Relaxed structures: HfZr2CN2

The amount of P in HfZr2CN2 was varied, by putting it in place of one N atom (next to 3 Hf and 3 Zr) in cells of 24 and 12 atoms. In each cell the atoms and the lattice relaxed.

P substituting for N (next to 3 Hf and 3 Zr) in HfZr2CN2 (P3m1), 12.5% P, relaxed in PBE (VASP):
{"group": "P3m1", "cell": {"a": 6.619, "c": 8.108}, "sites": [["C", "1c", "2/3", "1/3", 0.9965], ["C", "3d", 0.1673, 0.3345, 0.0023], ["Hf", "1b", "1/3", "2/3", 0.1645], ["Hf", "3d", 0.3473, 0.1736, 0.1549], ["N", "1b", "1/3", "2/3", 0.6725], ["N", "3d", 0.3361, 0.168, 0.664], ["N", "3d", 0.5006, 0.0011, 0.3329], ["P", "1a", 0, 0, 0.3337], ["Zr", "1a", 0, 0, 0.835], ["Zr", "1c", "2/3", "1/3", 0.4999], ["Zr", "3d", 0.0015, 0.5007, 0.8347], ["Zr", "3d", 0.1747, 0.3494, 0.5104]]}

P substituting for N (next to 3 Hf and 3 Zr) in HfZr2CN2 (P3m1), 25% P, relaxed in PBE (VASP):
12
Lattice="0 -2.8798 1.6626 0 2.8798 1.6626 -16.6382 0 0" pbc="T T T"
C -16.413 0 0
Zr -12.431 0 0
C -8.507 0 0
Zr -4.561 0 0
Zr -15.038 -0.96 1.663
N -11.098 -0.96 1.663
Zr -7.139 -0.96 1.663
P -2.778 -0.96 1.663
N -13.666 0.96 1.663
Hf -9.748 0.96 1.663
N -5.79 0.96 1.663
Hf -0.978 0.96 1.663
